Relaxed structures: MoSiC2

One point defect at a time was put into MoSiC2: Si vacancy; Mo vacancy. The perfect cell has 32 atoms. Its lattice was held, and the atoms relaxed.

A neutral Si vacancy in MoSiC2 (P63mc), 32-atom cell, relaxed in PBEsol (GPAW):
{"group": "P3m1", "cell": {"a": 6.184, "c": 11.103}, "sites": [["C", "1a", 0, 0, 0.0116], ["C", "1a", 0, 0, 0.4849], ["C", "1b", "1/3", "2/3", 0.7425], ["C", "1c", "2/3", "1/3", 0.2383], ["C", "3d", 0.0085, 0.5042, 0.0124], ["C", "3d", 0.1664, 0.3327, 0.2393], ["C", "3d", 0.3571, 0.1786, 0.7559], ["C", "3d", 0.503, 0.006, 0.5193], ["Mo", "1b", "1/3", "2/3", 0.929], ["Mo", "1c", "2/3", "1/3", 0.4311], ["Mo", "3d", 0.1726, 0.3452, 0.4304], ["Mo", "3d", 0.3376, 0.1688, 0.9285], ["Si", "1a", 0, 0, 0.1848], ["Si", "3d", 0.0013, 0.5006, 0.6912], ["Si", "3d", 0.5001, 0.0002, 0.1884]]}

A neutral Mo vacancy in MoSiC2 (P63mc), 32-atom cell, relaxed in PBEsol (GPAW):
{"group": "P3m1", "cell": {"a": 6.184, "c": 11.103}, "sites": [["C", "1a", 0, 0, 0.7341], ["C", "1b", "1/3", "2/3", 0.245], ["C", "1c", "2/3", "1/3", 0.0099], ["C", "1c", "2/3", "1/3", 0.5161], ["C", "3d", 0.0018, 0.5009, 0.7413], ["C", "3d", 0.1647, 0.3295, 0.5137], ["C", "3d", 0.1819, 0.3639, 0.0163], ["C", "3d", 0.3331, 0.1665, 0.2396], ["Mo", "1b", "1/3", "2/3", 0.4317], ["Mo", "3d", 0.0064, 0.5032, 0.9325], ["Mo", "3d", 0.3355, 0.1678, 0.4301], ["Si", "1c", "2/3", "1/3", 0.1878], ["Si", "1c", "2/3", "1/3", 0.6917], ["Si", "3d", 0.1646, 0.3292, 0.6925], ["Si", "3d", 0.1673, 0.3345, 0.1876]]}
